Relaxed structures: WMoN2

A uniaxial stress strained WMoN2 along [1-100]. Positive strain is tensile. The atoms and the rest of the lattice relaxed, so that the only stress is the imposed one.

WMoN2 (P-3m1), -1.5% uniaxial strain along [1-100], relaxed in PBE (VASP):
{"group": "C2/m", "cell": {"a": 4.873, "b": 2.869, "c": 5.771, "beta": 90.04}, "sites": [["Mo", "2a", 0, 0, 0], ["N", "4i", 0.164, 0.5, 0.7487], ["W", "2c", 0, 0, 0.5]]}

WMoN2 (P-3m1), -3% uniaxial strain along [1-100], relaxed in PBE (VASP):
{"group": "C2/m", "cell": {"a": 4.799, "b": 2.884, "c": 5.786, "beta": 90.08}, "sites": [["Mo", "2a", 0, 0, 0], ["N", "4i", 0.1612, 0.5, 0.7488], ["W", "2c", 0, 0, 0.5]]}

WMoN2 (P-3m1), -4.5% uniaxial strain along [1-100], relaxed in PBE (VASP):
{"group": "C2/m", "cell": {"a": 4.724, "b": 2.902, "c": 5.8, "beta": 90.12}, "sites": [["Mo", "2a", 0, 0, 0], ["N", "4i", 0.158, 0.5, 0.7489], ["W", "2c", 0, 0, 0.5]]}

WMoN2 (P-3m1), -4.5% uniaxial strain along [1-100], other dimensions held, relaxed in PBE (VASP):
{"group": "C2/m", "cell": {"a": 4.724, "b": 2.856, "c": 5.754, "beta": 90.0}, "sites": [["Mo", "2a", 0, 0, 0], ["N", "4i", 0.16, 0.5, 0.2507], ["W", "2c", 0, 0, 0.5]]}
